Relaxed structures: Pd3Ni3Ag2AuIn6

In Pd3Ni3Ag2AuIn6, every In atom was replaced by Ga or Sn. Each began in the structure of Pd3Ni3Ag2AuIn6, and the atoms and the lattice relaxed within its symmetry.

Pd3Ni3Ag2AuIn6 (R3), relaxed in r2SCAN+rVV10:
{"group": "R3", "cell": {"a": 7.528, "c": 16.291}, "sites": [["Ag", "3a", 0, 0, 0.5494], ["Ag", "3a", 0, 0, 0.8829], ["Au", "3a", 0, 0, 0.2161], ["In", "9b", 0.0002, 0.6675, 0.1277], ["In", "9b", 0.0005, 0.3358, 0.3139], ["Ni", "9b", 0.003, 0.6671, 0.9596], ["Pd", "3a", 0, 0, 0.049], ["Pd", "3a", 0, 0, 0.3828], ["Pd", "3a", 0, 0, 0.7161]]}

Pd3Ni3Ag2AuGa6 (R3), relaxed in PBEsol:
{"group": "R3", "cell": {"a": 7.051, "c": 15.959}, "sites": [["Ag", "3a", 0, 0, 0.5471], ["Ag", "3a", 0, 0, 0.8805], ["Au", "3a", 0, 0, 0.2135], ["Ga", "9b", 0.0005, 0.3348, 0.3143], ["Ga", "9b", 0.0012, 0.6668, 0.7941], ["Ni", "9b", 0.0013, 0.6668, 0.9624], ["Pd", "3a", 0, 0, 0.0483], ["Pd", "3a", 0, 0, 0.3826], ["Pd", "3a", 0, 0, 0.7158]]}

Pd3Ni3Ag2AuGa6 (R3), relaxed in r2SCAN+rVV10:
{"group": "R3", "cell": {"a": 7.049, "c": 16.015}, "sites": [["Ag", "3a", 0, 0, 0.5471], ["Ag", "3a", 0, 0, 0.8804], ["Au", "3a", 0, 0, 0.2135], ["Ga", "9b", 0.0006, 0.3346, 0.3149], ["Ga", "9b", 0.0018, 0.6667, 0.7937], ["Ni", "9b", 0.0013, 0.6668, 0.962], ["Pd", "3a", 0, 0, 0.0484], ["Pd", "3a", 0, 0, 0.3829], ["Pd", "3a", 0, 0, 0.716]]}

Pd3Ni3Ag2AuGa6 (R3), relaxed in HSE06:
{"group": "R3", "cell": {"a": 7.091, "c": 16.161}, "sites": [["Ag", "3a", 0, 0, 0.547], ["Ag", "3a", 0, 0, 0.8806], ["Au", "3a", 0, 0, 0.2138], ["Ga", "9b", 0.0001, 0.3324, 0.6486], ["Ga", "9b", 0.0032, 0.6669, 0.7924], ["Ni", "9b", 0.0012, 0.667, 0.9627], ["Pd", "3a", 0, 0, 0.0487], ["Pd", "3a", 0, 0, 0.3829], ["Pd", "3a", 0, 0, 0.7161]]}

Pd3Ni3Ag2AuSn6 (R3), relaxed in PBEsol:
{"group": "R3", "cell": {"a": 7.507, "c": 16.367}, "sites": [["Ag", "3a", 0, 0, 0.5487], ["Ag", "3a", 0, 0, 0.8817], ["Au", "3a", 0, 0, 0.2143], ["Ni", "9b", 0, 0.6667, 0.2949], ["Pd", "3a", 0, 0, 0.0481], ["Pd", "3a", 0, 0, 0.3831], ["Pd", "3a", 0, 0, 0.7162], ["Sn", "9b", 0.0001, 0.667, 0.1289], ["Sn", "9b", 0.0002, 0.3335, 0.3121]]}

Pd3Ni3Ag2AuSn6 (R3), relaxed in r2SCAN+rVV10:
{"group": "R3", "cell": {"a": 7.513, "c": 16.412}, "sites": [["Ag", "3a", 0, 0, 0.5488], ["Ag", "3a", 0, 0, 0.8817], ["Au", "3a", 0, 0, 0.2143], ["Ni", "9b", 0, 0.6666, 0.2946], ["Pd", "3a", 0, 0, 0.0481], ["Pd", "3a", 0, 0, 0.3835], ["Pd", "3a", 0, 0, 0.7165], ["Sn", "9b", 0, 0.3336, 0.9791], ["Sn", "9b", 0.0001, 0.6675, 0.1286]]}

Pd3Ni3Ag2AuSn6 (R3), relaxed in HSE06:
{"group": "R3", "cell": {"a": 7.531, "c": 16.502}, "sites": [["Ag", "3a", 0, 0, 0.5485], ["Ag", "3a", 0, 0, 0.8814], ["Au", "3a", 0, 0, 0.2142], ["Ni", "9b", 0, 0.6666, 0.295], ["Pd", "3a", 0, 0, 0.048], ["Pd", "3a", 0, 0, 0.3832], ["Pd", "3a", 0, 0, 0.7163], ["Sn", "9b", 0.0001, 0.6681, 0.1281], ["Sn", "9b", 0.0002, 0.3338, 0.9797]]}
